Relaxed structures: Ni3Ag3Sn2

A uniaxial stress strained Ni3Ag3Sn2 along [100]. Positive strain is tensile. Indices refer to the conventional cell of the ordered crystal (Pm). The atoms and the rest of the lattice relaxed, so that the only stress is the imposed one.

Ni3Ag3Sn2 (Pm), -1.6% uniaxial strain along [100], relaxed in PBEsol (VASP):
{"group": "Pm", "cell": {"a": 5.14, "b": 4.356, "c": 5.479, "beta": 92.98}, "sites": [["Ag", "1a", 0.1097, 0, 0.6969], ["Ag", "1b", 0.2908, 0.5, 0.9688], ["Ag", "1b", 0.8908, 0.5, 0.3052], ["Ni", "1a", 0.2105, 0, 0.225], ["Ni", "1a", 0.6366, 0, 0.5123], ["Ni", "1b", 0.7886, 0.5, 0.7907], ["Sn", "1a", 0.6824, 0, 0.0214], ["Sn", "1b", 0.3907, 0.5, 0.4799]]}

Ni3Ag3Sn2 (Pm), -0.8% uniaxial strain along [100], relaxed in PBEsol (VASP):
{"group": "Pm", "cell": {"a": 5.182, "b": 4.345, "c": 5.462, "beta": 93.05}, "sites": [["Ag", "1a", 0.1066, 0, 0.6942], ["Ag", "1b", 0.2881, 0.5, 0.9655], ["Ag", "1b", 0.8941, 0.5, 0.3083], ["Ni", "1a", 0.213, 0, 0.2234], ["Ni", "1a", 0.6354, 0, 0.5147], ["Ni", "1b", 0.787, 0.5, 0.793], ["Sn", "1a", 0.6824, 0, 0.0237], ["Sn", "1b", 0.3935, 0.5, 0.4772]]}

Ni3Ag3Sn2 (Pm), +0.8% uniaxial strain along [100], relaxed in PBEsol (VASP):
{"group": "Pm", "cell": {"a": 5.266, "b": 4.322, "c": 5.434, "beta": 93.16}, "sites": [["Ag", "1a", 0.1009, 0, 0.6908], ["Ag", "1b", 0.284, 0.5, 0.9607], ["Ag", "1b", 0.8994, 0.5, 0.3126], ["Ni", "1a", 0.2176, 0, 0.2223], ["Ni", "1a", 0.6347, 0, 0.5176], ["Ni", "1b", 0.7846, 0.5, 0.7956], ["Sn", "1a", 0.6815, 0, 0.0269], ["Sn", "1b", 0.3973, 0.5, 0.4735]]}

Ni3Ag3Sn2 (Pm), +1.6% uniaxial strain along [100], relaxed in PBEsol (VASP):
{"group": "Pm", "cell": {"a": 5.308, "b": 4.309, "c": 5.422, "beta": 93.23}, "sites": [["Ag", "1a", 0.0982, 0, 0.6899], ["Ag", "1b", 0.2825, 0.5, 0.9591], ["Ag", "1b", 0.9015, 0.5, 0.3139], ["Ni", "1a", 0.2195, 0, 0.2227], ["Ni", "1a", 0.6352, 0, 0.5178], ["Ni", "1b", 0.784, 0.5, 0.7962], ["Sn", "1a", 0.6804, 0, 0.0278], ["Sn", "1b", 0.3987, 0.5, 0.4725]]}

Ni3Ag3Sn2 (Pm), +1.6% uniaxial strain along [100], other dimensions held, relaxed in PBEsol (VASP):
{"group": "Pm", "cell": {"a": 5.308, "b": 4.333, "c": 5.447, "beta": 93.16}, "sites": [["Ag", "1a", 0.0985, 0, 0.6898], ["Ag", "1b", 0.2812, 0.5, 0.9594], ["Ag", "1b", 0.9014, 0.5, 0.3138], ["Ni", "1a", 0.2212, 0, 0.223], ["Ni", "1a", 0.6346, 0, 0.5175], ["Ni", "1b", 0.7827, 0.5, 0.7963], ["Sn", "1a", 0.6814, 0, 0.0274], ["Sn", "1b", 0.3989, 0.5, 0.4727]]}
